Computed properties of VTi2NiSi4 (Pm)

VTi2NiSi4 was built from ZrTi2NiSi4 (Pm; itself made from TiSi by substitution) by replacing Zr by V.

How was it computed?
The geometry is from PBE (VASP, 500 eV cutoff) under symmetry constraints. Values from the machine-learned potential PET-OMat-S follow a separate relaxation.

Computing times, on virtual CPUs of a shared server
Method | k-points | One run
PBE (VASP) | 8×11×6 | 3.6 min on 2 CPUs
PET-OMat-S | n/a | under 1 s on 1 CPU
One run is the wall time to compute the 8-atom cell from scratch, at fixed geometry with those k-points, plus any analysis of its bands, orbitals and charges, which differs between methods.

The density of states is a broadened average over interpolated bands, and can be 20% or more from the value at the Fermi level itself. The properties listed below are for a state with no moment on Ni. A review of the runs doubts the density of states, as the average over energy may be far from the value at the Fermi level itself, and can even change the other way.

What does the calculation predict?
Property | PBE | PET-OMat-S
Formation energy (eV/atom) | −0.460 | −0.450
Volume per atom (Å³) | 13.93 | 13.83
Bulk modulus (GPa) | n/a | 147
Density of states at E_F (states/eV per atom) | 0.55 | n/a

It has no band gap in PBE, and the states at the Fermi level are mainly Ti d and V d.

What is known of its stability?
At 0 K, PET-OMat-S finds it unstable, with imaginary vibration in a supercell of 64 atoms (down to 182i cm⁻¹).

Where are the atoms?
{"space_group": "Pm (No. 6)", "abc_angstrom": [4.851, 3.763, 6.191], "angles": [90, 99.59, 90], "sites": [["Si", "1b", 0.9061, 0.5, 0.4698], ["Si", "1a", 0.2231, 0, 0.5399], ["Si", "1a", 0.293, 0, 0.997], ["Si", "1b", 0.5803, 0.5, 0.9356], ["Ti", "1a", 0.7219, 0, 0.6822], ["Ti", "1a", 0.8419, 0, 0.1808], ["Ni", "1b", 0.0457, 0.5, 0.8992], ["V", "1b", 0.388, 0.5, 0.2955]]}